Relaxed structures: Ta2O5

In Ta2O5, every Ta atom was replaced by V or Nb. Each began in the structure of Ta2O5, and the atoms and the lattice relaxed within its symmetry.

V2O5 (Cmmm), unstable to distortion according to a learned potential, relaxed in PBE (VASP):
{"group": "Cmmm", "cell": {"a": 3.64, "b": 12.308, "c": 3.642}, "sites": [["O", "2b", 0, 0.5, 0], ["O", "4i", 0, 0.1808, 0], ["O", "4j", 0, 0.3505, 0.5], ["V", "4i", 0, 0.3551, 0]]}

V2O5 (Cmmm), held on the lattice of Ta2O5, relaxed in PBE (VASP):
{"group": "Cmmm", "cell": {"a": 3.871, "b": 13.148, "c": 3.891}, "sites": [["O", "2a", 0, 0, 0], ["O", "4i", 0, 0.3285, 0], ["O", "4j", 0, 0.1446, 0.5], ["V", "4i", 0, 0.1383, 0]]}
